Trigonal Pb3CdSnTe5 from first principles

This crystal was built from Pb3CdSnTe5 (R3m; itself made from Pb4SnTe5 by substitution) by rearranging the Cd and Pb atoms into a pattern of space group R3m.

Method
We optimised the atoms and lattice with plane-wave r2SCAN in VASP, keeping the symmetry. We then ran the hybrid HSE06 (VASP) on the result. For comparison we relaxed it with PBEsol (VASP).

Computing times, on virtual CPUs of a shared Intel Xeon server
Method | k-points | One run
r2SCAN (VASP) | 5×5×5 | 4 min on 16 CPUs
PBEsol (VASP) | 5×5×5 | 4.7 min on 8 CPUs
SCAN+rVV10 (VASP) | 5×5×5 | 7.9 min on 12 CPUs
HSE06 (VASP) | 3×3×3 | 33 min on 16 CPUs
One run is the wall time to compute the 20-atom cell from scratch, at fixed geometry with those k-points, plus any analysis of its bands, orbitals and charges, which differs between methods.

Spin-orbit coupling is left out of the properties listed below, though the crystal holds Pb and Te.

Structure
{"space_group": "R-3m (No. 166, hexagonal axes)", "abc_angstrom": [4.538, 4.538, 110.778], "angles": [90, 90, 120], "sites": [["Pb", "6c", 0, 0, 0.1495], ["Pb", "6c", 0, 0, 0.3507], ["Sn", "6c", 0, 0, 0.2475], ["Te", "6c", 0, 0, 0.1021], ["Te", "6c", 0, 0, 0.4027], ["Te", "3b", 0, 0, 0.5], ["Te", "3a", 0, 0, 0], ["Te", "6c", 0, 0, 0.2015], ["Te", "6c", 0, 0, 0.2986], ["Cd", "6c", 0, 0, 0.4505], ["Pb", "6c", 0, 0, 0.0521]]}

Cd has 6 Te at 3.08 to 3.10 Å; Sn has 6 Te at 3.18 to 3.19 Å.

Properties
Property | r2SCAN | HSE06 | PBEsol
Band gap (eV) | 0.46 | 0.69 | 0.23
Formation energy (eV/atom) | −0.436 | n/a | −0.332
Volume per atom (Å³) | 32.92 | n/a | 31.57
Harmonic-mean hole mass (m_e) | 0.24 | n/a | n/a

In r2SCAN the gap is indirect; the valence edge is mainly Te p.

Stability
At 0 K, the machine-learned potential PET-MAD-S 1.6 finds no imaginary vibration in a supercell of 80 atoms.